Relaxed structures: RuPdNi2Ge4

Biaxial strain was applied to RuPdNi2Ge4 in the (001) plane. Positive strain is tensile. Indices refer to the conventional cell of the ordered crystal (Pm). The atoms and the rest of the lattice relaxed, so that the only stress is the imposed one.

RuPdNi2Ge4 (Pm), relaxed in r2SCAN (VASP):
{"group": "Pm", "cell": {"a": 5.651, "b": 3.263, "c": 6.258, "beta": 90.19}, "sites": [["Ge", "1a", 0.1862, 0, 0.5767], ["Ge", "1a", 0.692, 0, 0.9287], ["Ge", "1b", 0.3261, 0.5, 0.067], ["Ge", "1b", 0.7998, 0.5, 0.4325], ["Ni", "1a", 0.4976, 0, 0.3039], ["Ni", "1b", 0.9981, 0.5, 0.8064], ["Pd", "1a", 0.0056, 0, 0.1943], ["Ru", "1b", 0.4945, 0.5, 0.6906]]}

RuPdNi2Ge4 (Pm), relaxed in BLYP (SIESTA):
{"group": "Pm", "cell": {"a": 5.746, "b": 3.466, "c": 6.445, "beta": 90.35}, "sites": [["Ge", "1a", 0.1924, 0, 0.5838], ["Ge", "1a", 0.7042, 0, 0.9158], ["Ge", "1b", 0.3251, 0.5, 0.0723], ["Ge", "1b", 0.7871, 0.5, 0.4236], ["Ni", "1a", 0.4906, 0, 0.3063], ["Ni", "1b", 0.0026, 0.5, 0.8024], ["Pd", "1a", 0.001, 0, 0.1995], ["Ru", "1b", 0.497, 0.5, 0.6962]]}

RuPdNi2Ge4 (Pm), +0.5% biaxial strain in the (001) plane, relaxed in r2SCAN (VASP):
{"group": "Pm", "cell": {"a": 5.679, "b": 3.279, "c": 6.226, "beta": 90.18}, "sites": [["Ge", "1a", 0.1869, 0, 0.5777], ["Ge", "1a", 0.6913, 0, 0.9284], ["Ge", "1b", 0.3259, 0.5, 0.0677], ["Ge", "1b", 0.8002, 0.5, 0.432], ["Ni", "1a", 0.4977, 0, 0.3039], ["Ni", "1b", 0.998, 0.5, 0.8065], ["Pd", "1a", 0.0057, 0, 0.1939], ["Ru", "1b", 0.4945, 0.5, 0.6899]]}

RuPdNi2Ge4 (Pm), +0.5% biaxial strain in the (001) plane, relaxed in PBEsol (GPAW):
{"group": "Pm", "cell": {"a": 5.701, "b": 3.243, "c": 6.173, "beta": 90.18}, "sites": [["Ge", "1a", 0.1858, 0, 0.5776], ["Ge", "1a", 0.6921, 0, 0.9285], ["Ge", "1b", 0.326, 0.5, 0.0675], ["Ge", "1b", 0.8, 0.5, 0.4314], ["Ni", "1a", 0.4986, 0, 0.3057], ["Ni", "1b", 0.9967, 0.5, 0.8091], ["Pd", "1a", 0.0076, 0, 0.1919], ["Ru", "1b", 0.4933, 0.5, 0.6884]]}

RuPdNi2Ge4 (Pm), +0.5% biaxial strain in the (001) plane, relaxed in BLYP (SIESTA):
{"group": "Pm", "cell": {"a": 5.773, "b": 3.485, "c": 6.405, "beta": 90.37}, "sites": [["Ge", "1a", 0.1928, 0, 0.5852], ["Ge", "1a", 0.7038, 0, 0.9142], ["Ge", "1b", 0.3252, 0.5, 0.0737], ["Ge", "1b", 0.7875, 0.5, 0.4231], ["Ni", "1a", 0.4912, 0, 0.3074], ["Ni", "1b", 0.0019, 0.5, 0.802], ["Pd", "1a", 0.0012, 0, 0.1986], ["Ru", "1b", 0.4964, 0.5, 0.6958]]}

RuPdNi2Ge4 (Pm), +1% biaxial strain in the (001) plane, relaxed in r2SCAN (VASP):
{"group": "Pm", "cell": {"a": 5.707, "b": 3.295, "c": 6.194, "beta": 90.17}, "sites": [["Ge", "1a", 0.1874, 0, 0.5786], ["Ge", "1a", 0.6908, 0, 0.9281], ["Ge", "1b", 0.3258, 0.5, 0.0686], ["Ge", "1b", 0.8004, 0.5, 0.4314], ["Ni", "1a", 0.4977, 0, 0.3039], ["Ni", "1b", 0.9979, 0.5, 0.8066], ["Pd", "1a", 0.0057, 0, 0.1935], ["Ru", "1b", 0.4943, 0.5, 0.6893]]}

RuPdNi2Ge4 (Pm), +1% biaxial strain in the (001) plane, relaxed in PBEsol (GPAW):
{"group": "Pm", "cell": {"a": 5.729, "b": 3.259, "c": 6.141, "beta": 90.17}, "sites": [["Ge", "1a", 0.1863, 0, 0.5786], ["Ge", "1a", 0.6916, 0, 0.9281], ["Ge", "1b", 0.3259, 0.5, 0.0684], ["Ge", "1b", 0.8001, 0.5, 0.4307], ["Ni", "1a", 0.4988, 0, 0.3058], ["Ni", "1b", 0.9965, 0.5, 0.8092], ["Pd", "1a", 0.0077, 0, 0.1914], ["Ru", "1b", 0.4931, 0.5, 0.6878]]}

RuPdNi2Ge4 (Pm), +1% biaxial strain in the (001) plane, relaxed in BLYP (SIESTA):
{"group": "Pm", "cell": {"a": 5.802, "b": 3.503, "c": 6.362, "beta": 90.38}, "sites": [["Ge", "1a", 0.1951, 0, 0.5864], ["Ge", "1a", 0.6999, 0, 0.9168], ["Ge", "1b", 0.3236, 0.5, 0.0747], ["Ge", "1b", 0.7884, 0.5, 0.4225], ["Ni", "1a", 0.4926, 0, 0.306], ["Ni", "1b", 0.0016, 0.5, 0.8004], ["Pd", "1a", 0.0022, 0, 0.1981], ["Ru", "1b", 0.4967, 0.5, 0.6951]]}

RuPdNi2Ge4 (Pm), +1.5% biaxial strain in the (001) plane, relaxed in r2SCAN (VASP):
{"group": "Pm", "cell": {"a": 5.736, "b": 3.312, "c": 6.163, "beta": 90.15}, "sites": [["Ge", "1a", 0.1878, 0, 0.5797], ["Ge", "1a", 0.6903, 0, 0.9277], ["Ge", "1b", 0.3258, 0.5, 0.0695], ["Ge", "1b", 0.8006, 0.5, 0.4306], ["Ni", "1a", 0.4977, 0, 0.304], ["Ni", "1b", 0.9979, 0.5, 0.8067], ["Pd", "1a", 0.0057, 0, 0.1931], ["Ru", "1b", 0.4942, 0.5, 0.6887]]}

RuPdNi2Ge4 (Pm), +1.5% biaxial strain in the (001) plane, relaxed in PBEsol (GPAW):
{"group": "Pm", "cell": {"a": 5.758, "b": 3.275, "c": 6.11, "beta": 90.16}, "sites": [["Ge", "1a", 0.1868, 0, 0.5797], ["Ge", "1a", 0.6912, 0, 0.9278], ["Ge", "1b", 0.3258, 0.5, 0.0693], ["Ge", "1b", 0.8002, 0.5, 0.43], ["Ni", "1a", 0.4989, 0, 0.3059], ["Ni", "1b", 0.9963, 0.5, 0.8092], ["Pd", "1a", 0.0079, 0, 0.191], ["Ru", "1b", 0.493, 0.5, 0.6872]]}

RuPdNi2Ge4 (Pm), +1.5% biaxial strain in the (001) plane, relaxed in BLYP (SIESTA):
{"group": "Pm", "cell": {"a": 5.83, "b": 3.52, "c": 6.326, "beta": 90.37}, "sites": [["Ge", "1a", 0.1961, 0, 0.5885], ["Ge", "1a", 0.7002, 0, 0.9151], ["Ge", "1b", 0.3229, 0.5, 0.0759], ["Ge", "1b", 0.7881, 0.5, 0.4215], ["Ni", "1a", 0.492, 0, 0.307], ["Ni", "1b", 0.0016, 0.5, 0.7998], ["Pd", "1a", 0.0023, 0, 0.1971], ["Ru", "1b", 0.4968, 0.5, 0.6951]]}

RuPdNi2Ge4 (Pm), +1.5% biaxial strain in the (001) plane, other dimensions held, relaxed in r2SCAN (VASP):
{"group": "Pm", "cell": {"a": 5.736, "b": 3.312, "c": 6.258, "beta": 90.19}, "sites": [["Ge", "1a", 0.1889, 0, 0.5787], ["Ge", "1a", 0.692, 0, 0.9275], ["Ge", "1b", 0.3251, 0.5, 0.0682], ["Ge", "1b", 0.7988, 0.5, 0.4312], ["Ni", "1a", 0.4963, 0, 0.3034], ["Ni", "1b", 0.9992, 0.5, 0.8058], ["Pd", "1a", 0.0043, 0, 0.1949], ["Ru", "1b", 0.4955, 0.5, 0.6903]]}

RuPdNi2Ge4 (Pm), +1.5% biaxial strain in the (001) plane, other dimensions held, relaxed in PBEsol (GPAW):
{"group": "Pm", "cell": {"a": 5.758, "b": 3.275, "c": 6.206, "beta": 90.2}, "sites": [["Ge", "1a", 0.1878, 0, 0.5785], ["Ge", "1a", 0.6929, 0, 0.9275], ["Ge", "1b", 0.3251, 0.5, 0.0678], ["Ge", "1b", 0.7986, 0.5, 0.4308], ["Ni", "1a", 0.4974, 0, 0.3053], ["Ni", "1b", 0.9978, 0.5, 0.8086], ["Pd", "1a", 0.0063, 0, 0.1928], ["Ru", "1b", 0.4942, 0.5, 0.6887]]}

RuPdNi2Ge4 (Pm), +1.5% biaxial strain in the (001) plane, other dimensions held, relaxed in BLYP (SIESTA):
{"group": "Pm", "cell": {"a": 5.83, "b": 3.52, "c": 6.444, "beta": 90.35}, "sites": [["Ge", "1a", 0.1958, 0, 0.5864], ["Ge", "1a", 0.705, 0, 0.9133], ["Ge", "1b", 0.3234, 0.5, 0.0745], ["Ge", "1b", 0.7837, 0.5, 0.4211], ["Ni", "1a", 0.4892, 0, 0.3077], ["Ni", "1b", 0.0048, 0.5, 0.7998], ["Pd", "1a", 0.9998, 0, 0.1996], ["Ru", "1b", 0.4984, 0.5, 0.6976]]}
